Computed properties of Ga2Al2AsP2Sb (Pm)

This crystal was derived from In2Al2P3Sb (Amm2; itself made from InP by substitution) by replacing 33.3% of the P by As in an ordered pattern, then replacing In by Ga.

How was it computed?
Structure relaxed by PBEsol in the program VASP. Also run on that structure: r2SCAN (GPAW) and PBE+D3(BJ) (GPAW). Relaxed separately: the machine-learned potential PET-MAD-S 1.6.

Computing times, on virtual CPUs of a shared server
Method | k-points | One run
PBEsol (VASP) | 7×4×4 | not given
PBE+D3(BJ) (GPAW) | 7×4×4 | 96 s on 2 CPUs
r2SCAN (GPAW) | 7×4×4 | 3.5 min on 4 CPUs
PET-MAD-S 1.6 | n/a | under 1 s on 1 CPU
One run is the wall time to compute the 8-atom cell from scratch, at fixed geometry with those k-points, plus any analysis of its bands, orbitals and charges, which differs between methods.

The formation energy's elemental references include orthorhombic P.

What does the calculation predict?
Band gap (eV): PBEsol gives 0.25, r2SCAN gives 0.66, PBE+D3(BJ) gives 0.36
Formation energy (eV/atom): PBEsol gives −0.305, PET-MAD-S 1.6 gives −0.444
Volume per atom (Å³): PBEsol gives 22.94, PET-MAD-S 1.6 gives 23.10
Bulk modulus (GPa): PET-MAD-S 1.6 gives 67
Harmonic-mean electron mass (m_e): PBE+D3(BJ) gives 0.160
Harmonic-mean hole mass (m_e): PBE+D3(BJ) gives 0.19

The PBEsol gap is so narrow that the bands may be crossed or inverted.

What is known of its stability?
At 0 K, PET-MAD-S 1.6 finds no imaginary vibration in a supercell of 32 atoms.

Where are the atoms?
The crystal is monoclinic (Pm). Its primitive cell in extended XYZ format, in Å:
8
Lattice="4.0132 0 0 0 4.0181 5.6777 0 -4.0296 5.6858" pbc="T T T"
Al 2.007 -0.055 5.857
Al 2.007 -3.983 5.627
As 2.007 2.03 7.089
P 0 -0.007 9.92
P 2.007 -2.041 7.115
Ga 0 -1.92 8.457
Ga 0 1.897 8.494
Sb 0 -0.002 4.262